Orthorhombic UPtSi from first principles

UPtSi was derived from UIrSi (Pnma) by replacing Ir by Pt.

The geometry is from PBEsol (our DFT code, 420 eV cutoff) under symmetry constraints. Single-point runs followed with the hybrid HSE06 (our DFT code).

Computing times, on virtual CPUs of a shared AMD EPYC server
Method | k-points | One run
PBEsol (our DFT code) | 5×8×4 | 2.3 min on 2 CPUs
r2SCAN (VASP) | 5×8×4 | not given
r2SCAN-L (VASP) | 5×8×4 | not given
HSE06 (our DFT code) | 5×8×4 | 10 min on 16 CPUs
One run is the wall time to compute the 12-atom cell from scratch, at fixed geometry with those k-points, plus any analysis of its bands, orbitals and charges, which differs between methods.

In compounds of U, Np and Pu the orbital moment opposes the spin and is usually the larger, so a spin moment doesn't compare with a measured moment. Several 5f metals to which DFT gives moments, such as δ-Pu and UAl2, really have no magnetic order. Spin-orbit coupling is strong in a 5f shell, and a method leaves it out unless its name or settings say otherwise. PBEsol: Without a Hubbard U, the 5f levels lie too near the Fermi level, and PBEsol's volumes for magnetic 5f compounds are typically 4 to 5% below the measured ones. HSE06: A partly filled 5f shell can settle in one of several states, which need not be the lowest, nor the same in every cell. HSE06 tends to make a metal's bands too wide and its moments too large, so a GGA is often nearer to measurement. Bulk UPtSi was computed with parallel spins. At its relaxed geometry under PBEsol, the lower of two antiparallel starts ends about 35 meV per magnetic atom higher, and no other order was tried.

The crystal is orthorhombic (Pnma). Its primitive cell in POSCAR format:
UPtSi
1.0
6.9267 0 0
0 4.2553 0
0 0 7.3119
Si Pt U
4 4 4
Direct
0.8095 0.25 0.4094
0.1905 0.75 0.5906
0.3095 0.25 0.0906
0.6905 0.75 0.9094
0.3069 0.75 0.9145
0.6931 0.25 0.0855
0.8069 0.75 0.5855
0.1931 0.25 0.4145
0.9915 0.25 0.8118
0.0085 0.75 0.1882
0.4915 0.25 0.6882
0.5085 0.75 0.3118

Property | Method and value
Formation energy (eV/atom) | PBEsol gives −0.649
Spin moment per atom (μB) | PBEsol gives 0.65, HSE06 gives 0.69
Volume per atom (Å³) | PBEsol gives 17.96
Bulk modulus (GPa) | PBEsol gives 166

It has no band gap in PBEsol, and the states at the Fermi level are mainly U f. It has none in HSE06 either. The machine-learned potential SevenNet-0 disagrees on the bulk modulus, giving 99 GPa.

At 0 K, PBEsol finds no imaginary vibration at the zone centre.